Relaxed structures: Mg5Zn3Se8

In Mg5Zn3Se8, one Zn atom in 6 (site 2 of 2) was replaced by Ga or Bi. All runs used one cell of 32 atoms, in which the atoms and the lattice relaxed.

Mg5Zn3Se8 (Cmm2), relaxed in HSE06 (VASP):
{"group": "Cmm2", "cell": {"a": 8.266, "b": 8.269, "c": 11.732}, "sites": [["Mg", "2a", 0, 0, 0.0055], ["Mg", "2a", 0, 0, 0.4946], ["Mg", "2b", 0, 0.5, 0.0059], ["Mg", "4c", 0.25, 0.25, 0.747], ["Se", "4d", 0.2437, 0.5, 0.6178], ["Se", "4d", 0.2492, 0, 0.1349], ["Se", "4e", 0, 0.2495, 0.8764], ["Se", "4e", 0, 0.256, 0.371], ["Zn", "2b", 0, 0.5, 0.4938], ["Zn", "4c", 0.25, 0.25, 0.253]]}

Mg5Zn3Se8 (Cmm2), relaxed in PBEsol (GPAW):
{"group": "Cmm2", "cell": {"a": 8.218, "b": 8.221, "c": 11.685}, "sites": [["Mg", "2a", 0, 0, 0.0069], ["Mg", "2a", 0, 0, 0.493], ["Mg", "2b", 0, 0.5, 0.0077], ["Mg", "4c", 0.25, 0.25, 0.7461], ["Se", "4d", 0.2417, 0.5, 0.6156], ["Se", "4d", 0.2488, 0, 0.1379], ["Se", "4e", 0, 0.2496, 0.8767], ["Se", "4e", 0, 0.2579, 0.3699], ["Zn", "2b", 0, 0.5, 0.4922], ["Zn", "4c", 0.25, 0.25, 0.254]]}

Mg5Zn3Se8 (Cmm2), relaxed in r2SCAN (VASP):
{"group": "Cmm2", "cell": {"a": 8.242, "b": 8.247, "c": 11.698}, "sites": [["Mg", "2a", 0, 0, 0.006], ["Mg", "2a", 0, 0, 0.4939], ["Mg", "2b", 0, 0.5, 0.0066], ["Mg", "4c", 0.25, 0.25, 0.7467], ["Se", "4d", 0.2432, 0.5, 0.617], ["Se", "4d", 0.249, 0, 0.1359], ["Se", "4e", 0, 0.2496, 0.8766], ["Se", "4e", 0, 0.2568, 0.3706], ["Zn", "2b", 0, 0.5, 0.4933], ["Zn", "4c", 0.25, 0.25, 0.2533]]}

Bi substituting for Zn (site 2 of 2) in Mg5Zn3Se8 (Cmm2), 1 in 6, spin-polarized, relaxed in HSE06 (VASP):
32
Lattice="0 8.3574 0 -8.2868 0 0 4.1434 -4.1787 11.958" pbc="T T T"
Mg -4.143 4.179 0.037
Mg 0 0 0.061
Mg -4.143 0 0.229
Se 0 2.143 1.486
Se 0 6.214 1.486
Se -4.143 2.157 1.608
Se -4.143 6.2 1.608
Zn -6.26 2.119 2.931
Zn -2.027 2.119 2.931
Zn -6.26 6.238 2.931
Zn -2.027 6.238 2.931
Se -6.271 0 4.2
Se -2.016 0 4.2
Se -6.279 4.179 4.395
Se -2.008 4.179 4.395
Mg 0 0 5.797
Mg -4.143 4.179 5.832
Zn 0 4.179 5.881
Bi -4.143 0 6.376
Se 0 -2.133 7.325
Se 0 2.133 7.325
Se -4.143 -2.423 7.728
Se -4.143 2.423 7.728
Mg -1.949 -2.158 9.012
Mg 1.949 -2.158 9.012
Mg -1.949 2.158 9.012
Mg 1.949 2.158 9.012
Se -2.032 0 10.41
Se 2.032 0 10.41
Se -1.996 4.179 10.594
Se 1.996 4.179 10.594
Mg -4.143 0 11.892

Bi substituting for Zn (site 2 of 2) in Mg5Zn3Se8 (Cmm2), 1 in 6, spin-polarized, relaxed in PBEsol (GPAW):
32
Lattice="0 8.3098 0 -8.2315 0 0 4.1157 -4.1549 11.9046" pbc="T T T"
Mg -4.116 4.155 0.044
Mg 0 0 0.07
Mg -4.116 0 0.266
Se 0 2.126 1.512
Se 0 6.183 1.512
Se -4.116 2.156 1.639
Se -4.116 6.154 1.639
Zn -6.219 2.109 2.928
Zn -2.012 2.109 2.928
Zn -6.219 6.201 2.928
Zn -2.012 6.201 2.928
Se -6.202 0 4.182
Se -2.029 0 4.182
Se -6.262 4.155 4.351
Se -1.969 4.155 4.351
Mg 0 0 5.765
Mg -4.116 4.155 5.756
Zn 0 4.155 5.837
Bi -4.116 0 6.351
Se 0 -2.139 7.259
Se 0 2.139 7.259
Se -4.116 -2.442 7.68
Se -4.116 2.442 7.68
Mg -1.93 -2.15 8.959
Mg 1.93 -2.15 8.959
Mg -1.93 2.15 8.959
Mg 1.93 2.15 8.959
Se -2.019 0 10.359
Se 2.019 0 10.359
Se -1.975 4.155 10.557
Se 1.975 4.155 10.557
Mg -4.116 0 11.853

Bi substituting for Zn (site 2 of 2) in Mg5Zn3Se8 (Cmm2), 1 in 6, spin-polarized, relaxed in r2SCAN (VASP):
32
Lattice="0 8.3431 0 -8.2635 0 0 4.1318 -4.1716 11.9264" pbc="T T T"
Mg -4.132 4.172 0.038
Mg 0 0 0.073
Mg -4.132 0 0.244
Se 0 2.143 1.493
Se 0 6.2 1.493
Se -4.132 2.159 1.614
Se -4.132 6.184 1.614
Zn -6.24 2.121 2.925
Zn -2.023 2.121 2.925
Zn -6.24 6.222 2.925
Zn -2.023 6.222 2.925
Se -6.254 0 4.173
Se -2.009 0 4.173
Se -6.266 4.172 4.378
Se -1.997 4.172 4.378
Mg 0 0 5.775
Mg -4.132 4.172 5.81
Zn 0 4.172 5.854
Bi -4.132 0 6.359
Se 0 -2.136 7.294
Se 0 2.136 7.294
Se -4.132 -2.432 7.71
Se -4.132 2.432 7.71
Mg -1.941 -2.158 8.988
Mg 1.941 -2.158 8.988
Mg -1.941 2.158 8.988
Mg 1.941 2.158 8.988
Se -2.026 0 10.38
Se 2.026 0 10.38
Se -1.988 4.172 10.575
Se 1.988 4.172 10.575
Mg -4.132 0 11.863
